Relaxed structures: LuYAl2O6

Biaxial strain was applied to LuYAl2O6 in the (10-10) plane. Positive strain is tensile. The atoms and the rest of the lattice relaxed, so that the only stress is the imposed one.

LuYAl2O6 (R32), +0.5% biaxial strain in the (10-10) plane, relaxed in PBEsol (VASP) (doubtful: the cells may differ in a second way, such as a distortion that only some of them made, so their differences needn't come from the stated change):
{"group": "C2", "cell": {"a": 8.933, "b": 5.27, "c": 5.172, "beta": 124.68}, "sites": [["Al", "4c", 0.25, 0.0001, 0.7501], ["Lu", "2a", 0, 0.0096, 0], ["O", "2a", 0, 0.4263, 0], ["O", "2b", 0, 0.0701, 0.5], ["O", "4c", 0.213, 0.7987, 0.4137], ["O", "4c", 0.2198, 0.7009, 0.9209], ["Y", "2b", 0, 0.4947, 0.5]]}

LuYAl2O6 (R32), +1% biaxial strain in the (10-10) plane, relaxed in PBEsol (VASP) (doubtful: the cells may differ in a second way, such as a distortion that only some of them made, so their differences needn't come from the stated change):
{"group": "C2", "cell": {"a": 8.967, "b": 5.296, "c": 5.185, "beta": 125.07}, "sites": [["Al", "4c", 0.25, 0.0001, 0.7501], ["Lu", "2a", 0, 0.0122, 0], ["O", "2a", 0, 0.4278, 0], ["O", "2b", 0, 0.0689, 0.5], ["O", "4c", 0.214, 0.8002, 0.4131], ["O", "4c", 0.2214, 0.699, 0.9206], ["Y", "2b", 0, 0.4926, 0.5]]}

LuYAl2O6 (R32), +1.5% biaxial strain in the (10-10) plane, relaxed in PBEsol (VASP) (doubtful: the cells may differ in a second way, such as a distortion that only some of them made, so their differences needn't come from the stated change):
{"group": "C2", "cell": {"a": 8.974, "b": 5.322, "c": 5.199, "beta": 125.23}, "sites": [["Al", "4c", 0.25, 0.9999, 0.7499], ["Lu", "2a", 0, 0.9856, 0], ["O", "2a", 0, 0.5712, 0], ["O", "2b", 0, 0.932, 0.5], ["O", "4c", 0.2148, 0.1985, 0.017], ["O", "4c", 0.2225, 0.3026, 0.5248], ["Y", "2b", 0, 0.5093, 0.5]]}

LuYAl2O6 (R32), +1.5% biaxial strain in the (10-10) plane, other dimensions held, relaxed in PBEsol (VASP) (doubtful: the cells may differ in a second way, such as a distortion that only some of them made, so their differences needn't come from the stated change):
{"group": "C2", "cell": {"a": 9.017, "b": 5.322, "c": 5.215, "beta": 124.9}, "sites": [["Al", "4c", 0.25, 0.0001, 0.7501], ["Lu", "2a", 0, 0.012, 0], ["O", "2a", 0, 0.4264, 0], ["O", "2b", 0, 0.0704, 0.5], ["O", "4c", 0.2131, 0.8007, 0.4119], ["O", "4c", 0.2206, 0.6983, 0.9194], ["Y", "2b", 0, 0.4931, 0.5]]}
